Computed properties of HfNbIr6 (Fm-3m)

This crystal was derived from TaIr3 (Pm-3m) by replacing 50% of the Ta by Hf in an ordered pattern, then replacing Ta by Nb.

The geometry is from r2SCAN (VASP, 500 eV cutoff) under symmetry constraints. Single-point runs followed with all-electron WC (FLEUR). Values from PBEsol (VASP) and the machine-learned potential SevenNet-0 follow a separate relaxation.

Computing times, on virtual CPUs of a shared Intel Xeon server
Method | k-points | One run
r2SCAN (VASP) | 9×9×9 | not given
r2SCAN (GPAW) | 9×9×9 | 7.7 min on 8 CPUs
PBEsol (VASP) | 9×9×9 | not given
WC (FLEUR) | 9×9×9 | not given
MS1 (VASP) | 9×9×9 | not given
SevenNet-0 | n/a | under 1 s on 1 CPU
PBEsol+DMFT (w2dynamics) | 12×12×12 | not given
One run is the wall time to compute the 8-atom cell from scratch, at fixed geometry with those k-points, plus any analysis of its bands, orbitals and charges, which differs between methods. DMFT's k-points and times are for primitive cells, which can have fewer atoms, and one run covers its bands and all the iterations of its loop.

The density of states is a broadened average over interpolated bands, and can be 20% or more from the value at the Fermi level itself.

The crystal is cubic (Fm-3m). Its primitive cell in POSCAR format:
HfNbIr6
1.0
0 3.922 3.922
3.922 0 3.922
3.922 3.922 0
Hf Nb Ir
1 1 6
Direct
0 0 0
0.5 0.5 0.5
0.5 0 0
0 0.5 0.5
0 0.5 0
0.5 0 0.5
0 0 0.5
0.5 0.5 0

Property | Method and value
Formation energy (eV/atom) | r2SCAN gives −0.800, PBEsol gives −0.732, SevenNet-0 gives −0.697
Volume per atom (Å³) | r2SCAN gives 15.08, PBEsol gives 14.84, SevenNet-0 gives 15.33
Bulk modulus (GPa) | SevenNet-0 gives 296
Density of states at E_F (states/eV per atom) | r2SCAN gives 0.48, PBEsol gives 0.53, WC gives 0.54

It has no band gap in r2SCAN, and the states at the Fermi level are mainly Ir d. Dynamical mean-field theory (PBEsol+DMFT in w2dynamics; U = 3 eV and J = 0.48 eV on Nb d) describes the paramagnet at 600 K. Such results depend on U and J. The paramagnet is a Fermi liquid. It has a mass enhancement of 1.0 and no large unscreened d moment.

At 0 K, SevenNet-0 finds no imaginary vibration in a supercell of 64 atoms.